Relaxed structures: Al2Ga2STe5

In Al2Ga2STe5, a fraction x of the S atoms was replaced by Se. Every composition used one cell of 20 atoms with 2 of these sites, and the atoms and the lattice relaxed.

Al2Ga2STe5 (P1), relaxed in PBEsol (VASP):
20
Lattice="-2.8321 2.024 -6.1737 -0.0018 8.1022 0.0028 8.8794 -2.0297 -6.1933" pbc="T T T"
Ga 6.053 -0.008 -8.123
Ga 6.052 4.043 -8.121
Te 4.348 2.017 -8.016
Te 4.347 6.069 -8.015
Te 1.603 4.047 -6.246
Te 1.602 8.098 -6.244
Te 7.625 0.004 -6.114
Te 7.624 4.056 -6.112
Te 4.235 2.024 -4.306
Te 4.234 6.075 -4.304
Ga 5.957 -0.002 -4.174
Te -1.455 2.023 -4.196
Ga 5.956 4.049 -4.173
Te -1.456 6.074 -4.194
Al 0.235 4.049 -4.072
Al 0.234 8.101 -4.07
S 1.543 0 -2.177
S 1.542 4.051 -2.176
Al 2.825 2.025 -2.052
Al 2.824 6.077 -2.051

Al2Ga2STe5 (P1), relaxed in r2SCAN (GPAW):
20
Lattice="-2.882 2.0405 -6.251 -0.0013 8.166 0.0019 9.0528 -2.0444 -6.278" pbc="T T T"
Ga 6.171 -0.005 -8.224
Te 4.482 2.037 -8.182
Ga 6.17 4.078 -8.223
Te 4.481 6.12 -8.181
Te 1.546 4.081 -6.325
Te 1.546 8.164 -6.324
Te 7.7 0.002 -6.193
Te 7.699 4.085 -6.192
Te 4.366 2.04 -4.302
Te 4.365 6.123 -4.301
Ga 6.072 -0.001 -4.231
Te -1.44 2.04 -4.172
Ga 6.071 4.082 -4.23
Te -1.441 6.123 -4.171
Al 0.23 4.082 -4.128
Al 0.23 8.165 -4.127
S 1.619 -0.001 -2.285
S 1.618 4.082 -2.284
Al 2.886 2.041 -2.091
Al 2.885 6.124 -2.09

Al4Ga4SeSTe10 (P1), relaxed in r2SCAN (GPAW):
20
Lattice="-2.9073 2.05 -6.2606 -0.0009 8.2012 0.0008 9.0834 -2.0519 -6.2647" pbc="T T T"
Ga 6.178 0 -8.227
Te 4.491 2.049 -8.184
Ga 6.182 4.096 -8.235
Te 4.498 6.147 -8.201
Te 1.572 4.109 -6.307
Te 1.563 8.19 -6.322
Te 7.704 0.002 -6.193
Te 7.72 4.101 -6.208
Te 4.393 2.054 -4.286
Te 4.399 6.146 -4.3
Ga 6.092 0 -4.216
Te -1.466 2.073 -4.193
Ga 6.103 4.098 -4.237
Te -1.468 6.127 -4.203
Al 0.169 8.2 -4.179
Al 0.234 4.101 -4.125
S 1.631 4.101 -2.273
Se 1.53 -0.001 -2.161
Al 2.931 2.102 -2.066
Al 2.932 6.099 -2.083

Al2Ga2SeTe5 (P1), relaxed in PBEsol (VASP):
20
Lattice="-2.8798 2.0416 -6.1951 -0.0021 8.1706 0.0024 8.935 -2.0467 -6.1712" pbc="T T T"
Ga 6.067 -0.008 -8.135
Ga 6.066 4.077 -8.134
Te 4.369 2.035 -8.037
Te 4.368 6.12 -8.036
Te 1.642 4.081 -6.228
Te 1.641 8.167 -6.227
Te 7.65 0.007 -6.131
Te 7.649 4.092 -6.129
Te 4.295 2.04 -4.295
Te 4.294 6.125 -4.294
Ga 6.009 -0.003 -4.169
Te -1.513 2.041 -4.245
Ga 6.008 4.082 -4.168
Te -1.514 6.126 -4.243
Al 0.173 4.084 -4.126
Al 0.172 8.169 -4.124
Se 1.464 0 -2.051
Al 2.921 2.043 -2.025
Se 1.463 4.085 -2.05
Al 2.92 6.128 -2.024

Al2Ga2SeTe5 (P1), relaxed in r2SCAN (GPAW):
20
Lattice="-2.9326 2.0585 -6.2727 -0.0014 8.236 0.0013 9.1103 -2.0615 -6.2532" pbc="T T T"
Ga 6.185 -0.004 -8.241
Te 4.503 2.055 -8.205
Ga 6.184 4.114 -8.24
Te 4.502 6.173 -8.205
Te 1.587 4.117 -6.306
Te 1.586 8.235 -6.306
Te 7.722 0.003 -6.211
Te 7.721 4.12 -6.21
Te 4.425 2.058 -4.285
Te 4.424 6.176 -4.285
Ga 6.121 -0.002 -4.225
Te -1.495 2.058 -4.225
Al 0.172 4.117 -4.177
Ga 6.121 4.116 -4.224
Te -1.496 6.176 -4.224
Al 0.171 8.235 -4.177
Se 1.543 -0.001 -2.152
Se 1.542 4.117 -2.152
Al 2.977 2.058 -2.058
Al 2.977 6.176 -2.057
